Relaxed structures: Ge5Si2C9

In Ge5Si2C9, one Ge atom in 15 (site 2 of 5) was replaced by Sn or Sb. All runs used one cell of 48 atoms, in which the atoms and the lattice relaxed.

Ge5Si2C9 (P1), relaxed in r2SCAN:
48
Lattice="-6.0273 2.8565 0.3338 -6.0208 -5.6984 0.3309 3.4173 0.0013 10.5068" pbc="T T T"
C -3.602 -1.42 0.512
C -3.604 1.432 0.513
C -9.627 -1.415 0.845
Ge -0.189 -0.001 1.607
Ge -6.212 -2.848 1.939
Ge -6.214 0.004 1.94
C -3.613 -1.421 2.018
C -3.615 1.431 2.019
C -9.638 -1.416 2.351
Si -2.498 -2.847 2.518
Si -2.5 0.005 2.519
C -5.047 -4.274 2.665
C -5.049 -1.422 2.666
C -5.052 1.43 2.667
Si -8.523 -2.842 2.851
Ge -5.226 -4.274 4.75
Ge -2.494 -2.845 4.824
Ge -5.228 -1.422 4.751
Ge -2.496 0.006 4.825
Ge -5.23 1.429 4.752
Ge -8.519 -2.84 5.157
C -4.225 -2.848 5.58
C -4.228 0.004 5.581
C -10.251 -2.843 5.913
Si -1.043 -1.42 5.972
Si -7.066 -4.267 6.304
Si -7.068 -1.415 6.305
Ge 1.853 -0.001 7.222
Ge -4.17 -2.848 7.554
Ge -4.173 0.004 7.555
C -1.548 -1.421 7.796
C -1.55 1.43 7.797
C -7.573 -1.416 8.128
C -2.961 -4.273 8.317
C -2.963 -1.421 8.318
C -2.965 1.43 8.319
Ge -0.362 -2.847 8.483
Ge -0.364 0.005 8.484
Ge -6.387 -2.842 8.816
C -3.049 -4.273 9.828
C -3.051 -1.421 9.829
C -3.054 1.43 9.83
C 3.025 -0.001 10.129
C -0.196 -2.846 10.403
C -0.198 0.005 10.404
C -2.998 -2.848 10.46
C -3 0.004 10.461
C -6.221 -2.841 10.735

Ge5Si2C9 (P1), relaxed in PBEsol:
48
Lattice="-5.9987 2.8101 0.3896 -5.9916 -5.6047 0.3872 3.3066 0.0002 10.5645" pbc="T T T"
C -3.593 -1.397 0.572
C -3.596 1.408 0.573
C -9.59 -1.392 0.961
Ge -0.237 -0.001 1.569
Ge -6.231 -2.801 1.957
Ge -6.233 0.004 1.957
C -3.632 -1.398 2.073
C -3.634 1.407 2.074
C -9.628 -1.393 2.462
Si -2.461 -2.8 2.603
Si -2.463 0.005 2.603
C -5.003 -4.203 2.71
C -5.005 -1.398 2.711
C -5.008 1.407 2.712
Si -8.457 -2.795 2.991
Ge -5.265 -4.202 4.782
Ge -5.267 -1.397 4.783
Ge -5.269 1.407 4.783
Ge -2.501 -2.801 4.919
Ge -2.503 0.004 4.92
Ge -8.497 -2.795 5.308
C -4.245 -2.799 5.636
C -4.248 0.006 5.636
C -10.242 -2.794 6.024
Si -1.007 -1.398 6.103
Si -7.001 -4.198 6.491
Si -7.003 -1.393 6.492
Ge 1.725 -0.001 7.215
Ge -4.269 -2.801 7.603
Ge -4.271 0.004 7.604
C -1.636 -1.397 7.895
C -1.639 1.408 7.896
C -7.633 -1.392 8.284
C -3.02 -4.206 8.408
C -3.023 -1.401 8.409
C -3.025 1.404 8.409
Ge -0.415 -2.8 8.604
Ge -0.417 0.005 8.605
Ge -6.411 -2.795 8.993
C -3.138 -4.205 9.91
C -3.14 -1.4 9.911
C -3.143 1.405 9.912
C 2.886 -0.003 10.147
C -3.108 -2.803 10.535
C -0.285 -2.8 10.531
C -3.11 0.002 10.536
C -0.287 0.005 10.531
C -6.281 -2.795 10.919

Sn substituting for Ge (site 2 of 5) in Ge5Si2C9 (P1), 1 in 15, relaxed in r2SCAN:
48
Lattice="-6.0543 2.8752 0.3169 -6.0549 -5.7513 0.3141 3.4666 0.0038 10.5563" pbc="T T T"
C -3.638 -1.444 0.508
C -3.617 1.447 0.49
C -9.627 -1.439 0.777
Ge -0.172 -0.013 1.576
Ge -6.239 -2.869 1.897
C -3.653 -1.445 2.02
Ge -6.242 0.006 1.959
C -3.628 1.447 1.995
C -9.646 -1.441 2.284
C -5.066 -4.313 2.503
Si -2.53 -2.862 2.532
Si -2.536 -0.001 2.458
C -5.119 -1.444 2.693
C -5.074 1.444 2.654
Si -8.562 -2.891 2.838
Sn -5.282 -4.334 4.683
Ge -5.262 -1.433 4.841
Ge -2.609 -0.019 4.752
Ge -5.252 1.473 4.771
Ge -2.476 -2.73 4.866
Ge -8.492 -2.998 5.186
C -4.291 0.018 5.605
C -4.197 -2.808 5.662
C -4.145 2.804 5.661
Si -1.008 -1.211 6.033
Si -1.08 1.182 6.068
Si -7.214 -1.41 6.229
Ge 1.925 -0.003 7.29
Ge -4.129 -2.873 7.606
Ge -4.161 0.013 7.594
C -1.536 -1.424 7.84
C -1.534 1.422 7.864
C -7.547 -1.436 8.099
C -2.922 -4.31 8.33
C -2.957 -1.424 8.359
C -2.951 1.432 8.375
Ge -0.349 -2.862 8.489
Ge -0.318 -0.005 8.545
Ge -6.393 -2.883 8.793
C -3.008 -4.309 9.844
C -3.034 -1.427 9.869
C -3.035 1.436 9.877
C 3.08 -0.007 10.167
C -0.157 -2.876 10.419
C -2.974 -2.859 10.481
C -2.976 0.001 10.517
C -0.167 -0.002 10.452
C -6.204 -2.874 10.722

Sn substituting for Ge (site 2 of 5) in Ge5Si2C9 (P1), 1 in 15, relaxed in PBEsol:
48
Lattice="-6.0132 2.8134 0.4044 -6.0116 -5.6235 0.4038 3.2933 0 10.6426" pbc="T T T"
C -3.596 -1.407 0.585
C -3.59 1.412 0.58
C -9.572 -1.406 0.953
Ge -0.232 -0.017 1.538
Ge -6.25 -2.795 1.942
Ge -6.242 0.002 1.993
C -3.64 -1.407 2.087
C -3.632 1.415 2.086
C -9.628 -1.408 2.45
C -5.014 -4.217 2.591
Si -2.475 -2.811 2.637
Si -2.467 0.002 2.61
C -5.014 -1.411 2.736
C -5.004 1.414 2.734
Si -8.469 -2.811 3.054
Sn -5.414 -4.226 4.757
Ge -5.28 1.42 4.839
Ge -5.327 -1.401 4.857
Ge -2.579 -0.048 4.93
Ge -2.555 -2.755 4.974
Ge -8.495 -2.821 5.413
C -4.301 -0.001 5.691
C -4.262 -2.758 5.761
C -10.218 -2.851 6.161
Si -1.001 -1.36 6.186
Si -1.118 1.264 6.224
Si -7.077 -1.318 6.563
Ge 1.729 -0.005 7.295
Ge -4.283 -2.805 7.701
Ge -4.303 0 7.675
C -1.658 -1.4 7.976
C -1.675 1.395 8.004
C -7.674 -1.397 8.367
C -3.041 -4.218 8.493
C -3.046 -1.399 8.493
C -3.062 1.396 8.51
Ge -0.435 -2.806 8.677
Ge -0.425 -0.003 8.702
Ge -6.455 -2.812 9.062
C -3.16 -4.219 9.995
C -3.164 -1.4 9.997
C -3.176 1.4 10.007
C 2.868 -0.01 10.212
C -3.141 -2.805 10.612
C -0.288 -2.808 10.604
C -3.137 -0.003 10.635
C -0.299 0.001 10.626
C -6.299 -2.811 10.998

Sb substituting for Ge (site 2 of 5) in Ge5Si2C9 (P1), 1 in 15, relaxed in r2SCAN:
48
Lattice="-6.0311 2.8425 0.4038 -6.024 -5.6695 0.3992 3.3056 0.003 10.6362" pbc="T T T"
C -3.576 -1.408 0.559
C -3.58 1.42 0.569
C -9.579 -1.41 0.929
Ge -0.2 -0.011 1.572
Ge -6.217 -2.817 1.954
Ge -6.222 0.003 2.001
C -3.604 -1.409 2.068
C -3.607 1.418 2.086
C -9.607 -1.411 2.417
C -4.98 -4.249 2.58
Si -2.474 -2.829 2.58
C -5.006 -1.413 2.725
Si -2.467 0.003 2.653
C -5.017 1.425 2.74
Si -8.501 -2.829 3.012
Sb -5.537 -4.232 4.785
Ge -2.627 -2.922 4.887
Ge -5.29 -1.364 4.851
Ge -5.275 1.356 4.885
Ge -2.45 -0.019 5.019
Ge -8.653 -2.719 5.348
C -4.317 -2.81 5.721
C -4.21 -0.011 5.728
C -4.358 2.832 5.744
Si -1.106 -1.639 6.107
Si -7.261 -4.072 6.649
Si -7.067 -1.342 6.566
Ge 1.721 0.007 7.327
Ge -4.287 -2.825 7.71
Ge -4.275 -0.008 7.705
C -1.642 -1.43 7.936
C -1.706 1.441 8.024
C -7.681 -1.402 8.368
C -3.056 -4.252 8.486
C -3.042 -1.415 8.48
C -3.103 1.424 8.528
Ge -0.475 0.008 8.636
Ge -0.426 -2.829 8.657
Ge -6.478 -2.823 9.064
C -3.161 -4.252 9.998
C -3.151 -1.412 9.991
C -3.193 1.42 10.026
C 2.888 -0.004 10.238
C -3.125 -2.823 10.621
C -0.268 -2.827 10.568
C -3.128 0.005 10.645
C -0.28 0.006 10.574
C -6.297 -2.826 10.976

Sb substituting for Ge (site 2 of 5) in Ge5Si2C9 (P1), 1 in 15, relaxed in PBEsol:
48
Lattice="-5.9781 2.818 0.4679 -5.9638 -5.6054 0.464 3.1635 -0.0009 10.6623" pbc="T T T"
C -3.554 -1.389 0.635
C -3.556 1.411 0.638
C -9.5 -1.384 1.071
Ge -0.243 -0.02 1.539
Ge -6.206 -2.785 1.992
Ge -6.212 0.006 2.035
C -3.604 -1.389 2.14
C -3.602 1.409 2.145
C -4.953 -4.206 2.642
C -9.548 -1.385 2.56
Si -2.435 -2.793 2.673
Si -2.431 0.007 2.718
C -4.975 -1.396 2.779
C -4.976 1.409 2.784
Si -8.403 -2.79 3.155
Sb -5.538 -4.195 4.803
Ge -5.317 -1.344 4.877
Ge -5.309 1.349 4.892
Ge -2.604 -2.861 4.992
Ge -2.478 -0.01 5.079
Ge -8.578 -2.712 5.496
C -4.326 -2.774 5.764
C -4.233 0 5.769
C -10.321 -2.805 6.243
Si -1.069 -1.551 6.229
Si -6.999 -1.343 6.732
Si -7.147 -4.064 6.816
Ge 1.581 -0.004 7.29
Ge -4.377 -2.793 7.743
Ge -4.379 -0.004 7.734
C -1.731 -1.405 8.019
C -1.782 1.419 8.096
C -3.114 -4.208 8.55
C -7.703 -1.378 8.509
C -3.104 -1.399 8.552
C -3.158 1.404 8.589
Ge -0.526 0.007 8.742
Ge -0.488 -2.793 8.761
Ge -6.48 -2.785 9.229
C -3.244 -4.208 10.056
C -3.242 -1.397 10.055
C -3.28 1.403 10.083
C 2.732 -0.013 10.225
C -3.225 -2.801 10.676
C -0.383 -2.794 10.68
C -3.232 0 10.701
C -0.39 0.008 10.683
C -6.352 -2.788 11.147
